Relaxed structures: ZnGeO2

Hydrostatic pressure was applied to ZnGeO2. The atoms and the lattice relaxed at each pressure.

ZnGeO2 (Cmc21), at 1.5 GPa, relaxed in rev-vdW-DF2 (VASP):
{"group": "Cmc2_1", "cell": {"a": 4.279, "b": 4.718, "c": 9.287}, "sites": [["Ge", "4a", 0, 0.3131, 0.2324], ["O", "4a", 0, 0.2376, 0.0361], ["O", "4a", 0, 0.29, 0.7033], ["Zn", "4a", 0, 0.1814, 0.4867]]}

ZnGeO2 (Cmc21), at 3 GPa, relaxed in rev-vdW-DF2 (VASP):
{"group": "Cmc2_1", "cell": {"a": 4.261, "b": 4.683, "c": 9.255}, "sites": [["Ge", "4a", 0, 0.3162, 0.2328], ["O", "4a", 0, 0.2421, 0.0358], ["O", "4a", 0, 0.2843, 0.7038], ["Zn", "4a", 0, 0.1796, 0.486]]}

ZnGeO2 (Cmc21), at 4.5 GPa, relaxed in rev-vdW-DF2 (VASP):
{"group": "Cmc2_1", "cell": {"a": 4.244, "b": 4.651, "c": 9.226}, "sites": [["Ge", "4a", 0, 0.3186, 0.2332], ["O", "4a", 0, 0.246, 0.0355], ["O", "4a", 0, 0.2795, 0.7044], ["Zn", "4a", 0, 0.1783, 0.4854]]}
